Crystal record: ZrPt7Si8 (Pm)

This crystal was derived from TiPt7Si8 (Pm; itself made from PtSi by substitution) by replacing Ti by Zr.

Structure relaxed by r2SCAN in the program VASP. Relaxed separately: the machine-learned potential MACE-MPA-0.

Computing times, on virtual CPUs of a shared Intel Xeon server
Method | k-points | One run
r2SCAN (VASP) | 4×9×4 | 3.4 min on 8 CPUs
SCAN (VASP) | 4×9×4 | 6.5 min on 4 CPUs
MACE-MPA-0 | n/a | under 1 s on 1 CPU
One run is the wall time to compute the 16-atom cell from scratch, at fixed geometry with those k-points, plus any analysis of its bands, orbitals and charges, which differs between methods.

The density of states is a broadened average over interpolated bands, and can be 20% or more from the value at the Fermi level itself.

Property | Method and value
Formation energy (eV/atom) | r2SCAN gives −0.646, MACE-MPA-0 gives −0.642
Volume per atom (Å³) | r2SCAN gives 15.60, MACE-MPA-0 gives 15.75
Bulk modulus (GPa) | MACE-MPA-0 gives 172
Density of states within 0.4 eV of E_F (states/eV per atom) | r2SCAN gives 0.32

It has no band gap in r2SCAN.

At 0 K, MACE-MPA-0 finds no imaginary vibration in a supercell of 32 atoms.

The crystal is monoclinic (Pm). Its primitive cell in extended XYZ format, in Å:
16
Lattice="8.3265 0 -0.1635 0 3.606 0 -0.6069 0 8.3273" pbc="T T T"
Si 2.362 0 3.01
Si 5.418 1.803 5.047
Si 7.034 0 2.262
Si 0.555 1.803 5.981
Si 6.159 0 7.186
Si 1.695 1.803 1.022
Si 2.668 0 6.582
Si 5.048 1.803 1.502
Zr 0.456 1.803 3.382
Pt 7.031 0 4.902
Pt 0.281 0 7.589
Pt 7.426 1.803 0.663
Pt 3.414 0 0.633
Pt 4.491 1.803 7.385
Pt 4.745 0 3.176
Pt 2.973 1.803 4.99